Relaxed structures: CrGaAl2

In CrGaAl2, every Ga atom was replaced by Ge or In. Each began in the structure of CrGaAl2, and the atoms and the lattice relaxed within its symmetry.

CrGaAl2 (I4/mmm), spin-polarized, relaxed in BEEF-vdW (VASP):
{"group": "I4/mmm", "cell": {"a": 3.776, "c": 8.127}, "sites": [["Al", "4d", 0, 0.5, 0.25], ["Cr", "2a", 0, 0, 0], ["Ga", "2b", 0, 0, 0.5]]}

CrGeAl2 (I4/mmm), spin-polarized, relaxed in BEEF-vdW (VASP):
{"group": "I4/mmm", "cell": {"a": 3.802, "c": 8.195}, "sites": [["Al", "4d", 0, 0.5, 0.25], ["Cr", "2a", 0, 0, 0], ["Ge", "2b", 0, 0, 0.5]]}

CrGeAl2 (I4/mmm), spin-polarized, relaxed in r2SCAN (GPAW):
{"group": "I4/mmm", "cell": {"a": 3.822, "c": 8.235}, "sites": [["Al", "4d", 0, 0.5, 0.25], ["Cr", "2a", 0, 0, 0], ["Ge", "2b", 0, 0, 0.5]]}

CrInAl2 (I4/mmm), spin-polarized, relaxed in BEEF-vdW (VASP):
{"group": "I4/mmm", "cell": {"a": 3.993, "c": 8.49}, "sites": [["Al", "4d", 0, 0.5, 0.25], ["Cr", "2a", 0, 0, 0], ["In", "2b", 0, 0, 0.5]]}

CrInAl2 (I4/mmm), spin-polarized, relaxed in r2SCAN (GPAW):
{"group": "I4/mmm", "cell": {"a": 3.997, "c": 8.453}, "sites": [["Al", "4d", 0, 0.5, 0.25], ["Cr", "2a", 0, 0, 0], ["In", "2b", 0, 0, 0.5]]}
